Relaxed structures: IrCo2

Biaxial strain was applied to IrCo2 in the (010) plane. Positive strain is tensile. The atoms and the rest of the lattice relaxed, so that the only stress is the imposed one.

IrCo2 (Immm), spin-polarized, relaxed in PBE (VASP):
{"group": "Immm", "cell": {"a": 2.626, "b": 3.588, "c": 7.653}, "sites": [["Co", "4i", 0, 0, 0.3318], ["Ir", "2a", 0, 0, 0]]}

IrCo2 (Immm), +1.5% biaxial strain in the (010) plane, spin-polarized, relaxed in PBE (VASP):
{"group": "Immm", "cell": {"a": 2.666, "b": 3.537, "c": 7.768}, "sites": [["Co", "4i", 0, 0, 0.3304], ["Ir", "2a", 0, 0, 0]]}

IrCo2 (Immm), +3% biaxial strain in the (010) plane, spin-polarized, relaxed in PBE (VASP):
{"group": "Immm", "cell": {"a": 2.705, "b": 3.482, "c": 7.882}, "sites": [["Co", "4i", 0, 0, 0.3285], ["Ir", "2a", 0, 0, 0]]}

IrCo2 (Immm), +4.5% biaxial strain in the (010) plane, spin-polarized, relaxed in PBE (VASP):
{"group": "Immm", "cell": {"a": 2.745, "b": 3.422, "c": 7.997}, "sites": [["Co", "4i", 0, 0, 0.3264], ["Ir", "2a", 0, 0, 0]]}

IrCo2 (Immm), +4.5% biaxial strain in the (010) plane, other dimensions held, spin-polarized, relaxed in PBE (VASP):
{"group": "Immm", "cell": {"a": 2.745, "b": 3.588, "c": 7.997}, "sites": [["Co", "4i", 0, 0, 0.3297], ["Ir", "2a", 0, 0, 0]]}
